Crystal record: KCrSSe (R3m)

KCrSSe was modelled from NaCrSSe (R3m; itself made from NaCrSe2 by substitution) by replacing Na by K.

Method
The geometry is from PBE (VASP, 520 eV cutoff) under symmetry constraints. Single-point runs followed with mBJ (VASP). Values from the machine-learned potential PET-OMat-S follow a separate relaxation.

Computing times, on virtual CPUs of a shared server
Method | k-points | One run
PBE (VASP) | 10×10×10 | 5.2 min on 1 CPU
mBJ (VASP) | 10×10×10 | 27 min on 2 CPUs
PET-OMat-S | n/a | under 1 s on 1 CPU
One run is the wall time to compute the 4-atom cell from scratch, at fixed geometry with those k-points, plus any analysis of its bands, orbitals and charges, which differs between methods.

The formation energy's elemental references include the S8 molecule. In PBE, the conduction edge lies off the points of symmetry and was only roughly located, which at times puts the electron mass 10% or more off. In PBE, the valence edge lies off the points of symmetry and was only roughly located, which at times puts the hole mass 10% or more off. Bulk KCrSSe was computed with parallel spins. At its relaxed geometry under PBE, the lower of two antiparallel starts ends within 15 meV per magnetic atom, so the true order is left open.

Structure
{"space_group": "R3m (No. 160, hexagonal axes)", "abc_angstrom": [3.76, 3.76, 21.789], "angles": [90, 90, 120], "sites": [["K", "3a", 0, 0, 0.5046], ["S", "3a", 0, 0, 0.2741], ["Cr", "3a", 0, 0, 0.996], ["Se", "3a", 0, 0, 0.7253]]}

K has 3 S at 3.12 and 3 Se at 3.28 Å; Cr has 3 S at 2.48 and 3 Se at 2.56 Å.

Properties
Property | Method and value
Band gap (eV) | PBE gives 1.04, mBJ gives 2.04
Formation energy (eV/atom) | PBE gives −0.877, PET-OMat-S gives −0.882
Spin moment per atom (μB) | PBE gives 0.75, mBJ gives 0.75
Volume per atom (Å³) | PBE gives 22.23, PET-OMat-S gives 22.26
Bulk modulus (GPa) | PET-OMat-S gives 49
Harmonic-mean electron mass (m_e) | PBE gives 0.471
Harmonic-mean hole mass (m_e) | PBE gives 2.16

In PBE the conduction edge is mainly Cr d.

Stability
At 0 K, PET-OMat-S finds no imaginary vibration in a supercell of 16 atoms.